Orthorhombic Fe2Pd3Ni3 from first principles

The starting structure is a calculated one from the Alexandria database (agm005574177).

Method
VASP relaxed the cell in PBEsol, with PBE PAW potentials (Fe, Ni, Pd), a 450 eV cutoff, Gaussian smearing of 0.1 eV. That geometry also served for the hybrid HSE06 (our DFT code).

Computing times, on virtual CPUs of a shared AMD EPYC server
Method | k-points | One run
PBEsol (VASP) | 10×9×5 | not given
mBEEF (VASP) | 10×9×5 | not given
r2SCAN+rVV10 (our DFT code) | 10×9×5 | 84 s on 1 CPU
HSE06 (our DFT code) | 8×7×4 | 84 s on 8 CPUs
HISS (our DFT code) | 8×7×4 | 79 s on 8 CPUs
PBEsol+DMFT (w2dynamics) | 10×10×6 | not given
One run is the wall time to compute the 8-atom cell from scratch, at fixed geometry with those k-points, plus any analysis of its bands, orbitals and charges, which differs between methods. DMFT's k-points and times are for primitive cells, which can have fewer atoms, and one run covers its bands and all the iterations of its loop.

The anisotropy is the energy with the spins across an axis, as a mean over such directions, less that with them along it. Here that axis is the orthorhombic axis of 7.34 Å. It is the spin-orbit part alone, with no dipolar or shape energy, for a perfectly ordered crystal at 0 K, from the magnetic force theorem on a finer k-mesh than the one listed (in the first method, 18×17×9). In tests on 17 metals, PBEsol gave the measured sign for 16, but came within a factor of two for only 10. HSE06 tends to make a metal's bands too wide and its moments too large, so a GGA is often nearer to measurement. Bulk Fe2Pd3Ni3 was computed with parallel spins. At its relaxed geometry under PBEsol, one antiparallel start ends about 40 meV per magnetic atom higher, and no other order was tried. The k-mesh alone can make changes of about 3% in the density of states, so its trend here is hardly resolved.

Structure
The crystal is orthorhombic (Pmmm). Its primitive cell in fractional coordinates:
a, b, c = 3.634, 3.706, 7.339 Å; α, β, γ = 90°, 90°, 90°
Fe 0 0 0.239
Fe 0 0 0.761
Ni 0.5 0 0
Ni 0 0.5 0
Ni 0 0.5 0.5
Pd 0.5 0 0.5
Pd 0.5 0.5 0.2412
Pd 0.5 0.5 0.7588

Stability
At 0 K, PBEsol in our DFT code finds no imaginary vibration at the zone centre.

Properties
Method | Formation energy (eV/atom) | Spin moment per atom (μB) | Volume per atom (Å³) | Magnetocrystalline anisotropy (positive for an easy axis), in meV/atom
PBEsol | −0.048 | 1.15 | 12.36 | 0.017
HSE06 | n/a | 1.32 | n/a | n/a

It has no band gap in PBEsol, and the states at the Fermi level are mainly Ni d and Fe d. It has none in HSE06 or HISS either. Dynamical mean-field theory (PBEsol+DMFT in w2dynamics; U = 6.6 eV and J = 0.82 eV on Fe d; U = 8.5 eV and J = 0.93 eV on Ni d; U = 5.1 eV and J = 0.7 eV on Pd d) describes the paramagnet at 600 K. Such results depend on U and J. The paramagnet is a bad metal, in which d electrons of Fe scatter too strongly to form quasiparticles, so it has no mass enhancement. It has unscreened d moments of up to 2.8 μB.